Orthorhombic BaErVO4 from first principles

The starting structure is that of SrTlVO4 (P212121), with Tl replaced by Er, and Sr replaced by Ba.

Method
VASP relaxed the atoms and the lattice in PBE+U, with PBE PAW potentials (O, V_pv, Ba_sv_GW, Er_3), a 520 eV cutoff, Gaussian smearing of 0.05 eV, U = 3.25 eV on V d and 3×4×2 k-points along the computed cell's own vectors. r2SCAN was run once at that geometry, with no U, from the same starting spins. The spins are collinear and spin–orbit coupling is left out, so no moment has an orbital part. An atom's moment is the part within a sphere round it, so the atoms' moments needn't add up to the cell's. In a test, such moments on V to Ni lay typically 0.2 to 0.4 μB from measured ordered moments. In a test, a search of spin orders like the one below ended with antiparallel spins for three in four known antiferromagnets, and with parallel ones for seven in eight ferromagnets.

Computing times, on virtual CPUs of a shared server
Method | k-points | Work | Runs | Total CPU time
PBE+U (VASP) | 3×4×2 | 1 cell of 28 atoms, relaxed | 4 | 5.2 h
r2SCAN (VASP) | 3×4×2 | 1 cell of 28 atoms, fixed geometry | 1 | 1.9 h
A total includes any relaxation, mostly from another method's geometry, and further runs for band edges, spin states, other properties or references, whose cells and meshes can differ.

The atoms moved far, or the cell changed much in shape, as it relaxed. So its bonds may not be those of the starting structure. The 4f electrons of Er are frozen in the core, as in Er³⁺, so no computed moment includes theirs. By Hund's rules the free ion has 9 μB, from spin and orbit together, and a crystal's field can lower that. The PBE+U formation energy is against the pure elements, each relaxed by the same method but with no U on V. It includes the fitted corrections of Wang et al. (2021) that the Materials Project uses: −0.687 eV for each O and −1.700 eV for each V. In a test on known compounds, such values lay typically 0.05 eV per atom from measured enthalpies, and over 0.18 in one case of ten. It doesn't show whether the crystal is stable against other compounds.

Results
Property | Method and value
Net spin moment of the 28-atom cell, without the 4f electrons of Er | PBE+U gives 8.00 μB, r2SCAN gives 8.01 μB
Formation energy | PBE+U gives −3.072 eV/atom
Volume | PBE+U gives 17.32 Å³ per atom

In PBE+U the state given has parallel spins, and a gap at the computed k-points. Its spins started with sizes of 3 μB on V. The crystal was first relaxed from a start with parallel spins, and two other patterns of signs were then tried at that geometry. The first state is the one given. The nearest other had antiparallel spins that cancel, and lay within 1 meV per atom of V of it, above or below. So small a difference leaves the true order open. The relaxation kept the symmetry of the atoms and their starting spins. Any distortions of under 0.02 Å were then averaged out.

Structure
The crystal is orthorhombic, P212121 (No. 19), with a = 6.387 Å, b = 6.926 Å, c = 10.962 Å. These and the sites are of the conventional cell, and the computed one has 28 atoms.

Element | Site | Position | Spin moment in PBE+U, without the 4f electrons of Er (μB) | Spin moment in r2SCAN, without the 4f electrons of Er (μB)
O | 4a | 0.2096, 0.5011, 0.0907 | −0.01 | 0.00
O | 4a | 0.1546, 0.2620, 0.2912 | 0.01 | 0.02
O | 4a | 0.1595, 0.0229, 0.0817 | −0.01 | 0.00
O | 4a | 0.5936, 0.1835, 0.1816 | −0.01 | −0.01
V | 4a | 0.3174, 0.2450, 0.1280 | 1.87 | 1.80
Ba | 4a | 0.4998, 0.2677, 0.4281 | 0.00 | 0.00
Er | 4a | 0.1005, 0.5718, 0.2783 | 0.02 | 0.03